Trigonal Fe2GaAsO6 from first principles

The starting structure is that of InSbNi2O6 (R3), with Ni replaced by Fe, In replaced by Ga, and Sb replaced by As.

Method
VASP relaxed the atoms and the lattice in PBE+U, with PBE PAW potentials (O, Fe_pv, Ga_d, As), a 520 eV cutoff, Gaussian smearing of 0.05 eV, U = 5.3 eV on Fe d and 5×5×5 k-points along the computed cell's own vectors. r2SCAN was run once at that geometry, with no U, from the same starting spins. The spins are collinear and spin–orbit coupling is left out, so no moment has an orbital part. An atom's moment is the part within a sphere round it, so the atoms' moments needn't add up to the cell's. In a test, such moments on V to Ni lay typically 0.2 to 0.4 μB from measured ordered moments. In a test, a search of spin orders like the one below ended with antiparallel spins for three in four known antiferromagnets, and with parallel ones for seven in eight ferromagnets.

Computing times, on virtual CPUs of a shared Intel Xeon server
Method | k-points | Work | Runs | Total CPU time
PBE+U (VASP) | 5×5×5 | 1 cell of 10 atoms, relaxed | 25 | 2.7 h
r2SCAN (VASP) | 5×5×5 | 1 cell of 10 atoms, fixed geometry | 1 | 6.7 min
A total includes any relaxation, mostly from another method's geometry, and further runs for band edges, spin states, other properties or references, whose cells and meshes can differ.

The PBE+U formation energy is against the pure elements, each relaxed by the same method but with no U on Fe. It includes the fitted corrections of Wang et al. (2021) that the Materials Project uses: −0.687 eV for each O and −2.256 eV for each Fe. In a test on known compounds, such values lay typically 0.05 eV per atom from measured enthalpies, and over 0.18 in one case of ten. It doesn't show whether the crystal is stable against other compounds.

Structure
The crystal is trigonal (R3). Its 10-atom cell in fractional coordinates:
a, b, c = 5.614, 5.614, 5.614 Å; α, β, γ = 54.77°, 54.77°, 54.77°
O 0.6066 0.8896 0.2072
O 0.2072 0.6066 0.8896
O 0.8896 0.2072 0.6066
O 0.4047 0.0907 0.7326
O 0.7326 0.4047 0.0907
O 0.0907 0.7326 0.4047
Fe 0.0104 0.0104 0.0104
Fe 0.4968 0.4968 0.4968
Ga 0.7988 0.7988 0.7988
As 0.2862 0.2862 0.2862

Spin moments in μB, in the same order of atoms:
PBE+U: −0.02 −0.02 −0.02 0.03 0.03 0.03 4.24 −4.25 0.01 −0.02
r2SCAN: −0.03 −0.03 −0.03 0.04 0.04 0.04 4.01 −4.04 0.01 −0.02

Results
Property | Method and value
Net spin moment of the 10-atom cell | PBE+U gives 0.00 μB, r2SCAN gives 0.00 μB
Formation energy | PBE+U gives −1.686 eV/atom
Volume | PBE+U gives 10.99 Å³ per atom

In PBE+U the state given has antiparallel spins that cancel, and a gap at the computed k-points. Its spins started with sizes of 5 μB on Fe. The crystal was first relaxed from a start with parallel spins, and two other patterns of signs were then tried at that geometry. The lower lay 122 meV per atom of Fe below the first state, so it was relaxed in its turn and is the one given. The first had parallel spins, with a net moment of 10.00 μB for this cell. An order that wasn't tried may lie lower. The relaxation kept the symmetry of the atoms and their starting spins. Any distortions of under 0.02 Å were then averaged out.